Relaxed structures: Li2TaNbO6

Biaxial strain was applied to Li2TaNbO6 in the (0001) plane. Positive strain is tensile. The atoms and the rest of the lattice relaxed, so that the only stress is the imposed one.

Li2TaNbO6 (R3), -2% biaxial strain in the (0001) plane, relaxed in PBEsol (VASP):
{"group": "R3", "cell": {"a": 5.035, "c": 13.968}, "sites": [["Li", "3a", 0, 0, 0.2184], ["Li", "3a", 0, 0, 0.7157], ["Nb", "3a", 0, 0, 0.503], ["O", "9b", 0.0116, 0.6371, 0.7692], ["O", "9b", 0.0129, 0.3742, 0.2693], ["Ta", "3a", 0, 0, 0.0036]]}

Li2TaNbO6 (R3), -1% biaxial strain in the (0001) plane, relaxed in PBEsol (VASP):
{"group": "R3", "cell": {"a": 5.086, "c": 13.88}, "sites": [["Li", "3a", 0, 0, 0.2199], ["Li", "3a", 0, 0, 0.7169], ["Nb", "3a", 0, 0, 0.5028], ["O", "9b", 0.0109, 0.6331, 0.7689], ["O", "9b", 0.0122, 0.3774, 0.269], ["Ta", "3a", 0, 0, 0.0033]]}

Li2TaNbO6 (R3), +1% biaxial strain in the (0001) plane, relaxed in PBEsol (VASP):
{"group": "R3", "cell": {"a": 5.189, "c": 13.712}, "sites": [["Li", "3a", 0, 0, 0.2811], ["Li", "3a", 0, 0, 0.7775], ["Nb", "3a", 0, 0, 0.4977], ["O", "9b", 0.0509, 0.3441, 0.065], ["O", "9b", 0.0516, 0.7087, 0.5651], ["Ta", "3a", 0, 0, 0.9971]]}

Li2TaNbO6 (R3), +2% biaxial strain in the (0001) plane, relaxed in PBEsol (VASP):
{"group": "R3", "cell": {"a": 5.241, "c": 13.636}, "sites": [["Li", "3a", 0, 0, 0.2234], ["Li", "3a", 0, 0, 0.7195], ["Nb", "3a", 0, 0, 0.502], ["O", "9b", 0.009, 0.62, 0.768], ["O", "9b", 0.0101, 0.388, 0.2682], ["Ta", "3a", 0, 0, 0.0027]]}

Li2TaNbO6 (R3), +2% biaxial strain in the (0001) plane, other dimensions held, relaxed in PBEsol (VASP):
{"group": "R3", "cell": {"a": 5.241, "c": 13.789}, "sites": [["Li", "3a", 0, 0, 0.2225], ["Li", "3a", 0, 0, 0.7182], ["Nb", "3a", 0, 0, 0.5021], ["O", "9b", 0.0086, 0.6181, 0.7684], ["O", "9b", 0.0098, 0.3894, 0.2686], ["Ta", "3a", 0, 0, 0.0028]]}
